Relaxed structures: SnGe3Se2Te2

Biaxial strain was applied to SnGe3Se2Te2 in the (001) plane. Positive strain is tensile. Indices refer to the conventional cell of the ordered crystal (Pm). The atoms and the rest of the lattice relaxed, so that the only stress is the imposed one.

SnGe3Se2Te2 (Pm), -0.5% biaxial strain in the (001) plane, relaxed in rev-vdW-DF2 (VASP):
{"group": "Pm", "cell": {"a": 4.458, "b": 4.108, "c": 11.699, "beta": 91.17}, "sites": [["Ge", "1a", 0.5779, 0, 0.6316], ["Ge", "1a", 0.8896, 0, 0.1304], ["Ge", "1b", 0.0924, 0.5, 0.8727], ["Se", "1a", 0.9918, 0, 0.3469], ["Se", "1b", 0.5073, 0.5, 0.1411], ["Sn", "1b", 0.4234, 0.5, 0.375], ["Te", "1a", 0.5152, 0, 0.866], ["Te", "1b", 0.0024, 0.5, 0.6364]]}

SnGe3Se2Te2 (Pm), -1% biaxial strain in the (001) plane, relaxed in rev-vdW-DF2 (VASP):
{"group": "Pm", "cell": {"a": 4.435, "b": 4.087, "c": 11.724, "beta": 91.28}, "sites": [["Ge", "1a", 0.5759, 0, 0.6328], ["Ge", "1a", 0.8898, 0, 0.13], ["Ge", "1b", 0.092, 0.5, 0.8719], ["Se", "1a", 0.9906, 0, 0.3463], ["Se", "1b", 0.5042, 0.5, 0.1412], ["Sn", "1b", 0.4262, 0.5, 0.3751], ["Te", "1a", 0.5177, 0, 0.8669], ["Te", "1b", 0.0036, 0.5, 0.6358]]}

SnGe3Se2Te2 (Pm), -1.5% biaxial strain in the (001) plane, relaxed in rev-vdW-DF2 (VASP):
{"group": "Pm", "cell": {"a": 4.413, "b": 4.067, "c": 11.757, "beta": 91.38}, "sites": [["Ge", "1a", 0.574, 0, 0.6342], ["Ge", "1a", 0.8901, 0, 0.1298], ["Ge", "1b", 0.0911, 0.5, 0.8708], ["Se", "1a", 0.9896, 0, 0.3457], ["Se", "1b", 0.5011, 0.5, 0.1414], ["Sn", "1b", 0.4292, 0.5, 0.3751], ["Te", "1a", 0.5201, 0, 0.8679], ["Te", "1b", 0.0049, 0.5, 0.635]]}

SnGe3Se2Te2 (Pm), -1.5% biaxial strain in the (001) plane, other dimensions held, relaxed in rev-vdW-DF2 (VASP):
{"group": "Pm", "cell": {"a": 4.413, "b": 4.067, "c": 11.653, "beta": 90.93}, "sites": [["Ge", "1a", 0.5746, 0, 0.6308], ["Ge", "1a", 0.8935, 0, 0.1285], ["Ge", "1b", 0.0877, 0.5, 0.8745], ["Se", "1a", 0.9906, 0, 0.3459], ["Se", "1b", 0.5055, 0.5, 0.1409], ["Sn", "1b", 0.4285, 0.5, 0.3765], ["Te", "1a", 0.5153, 0, 0.8664], ["Te", "1b", 0.0043, 0.5, 0.6366]]}
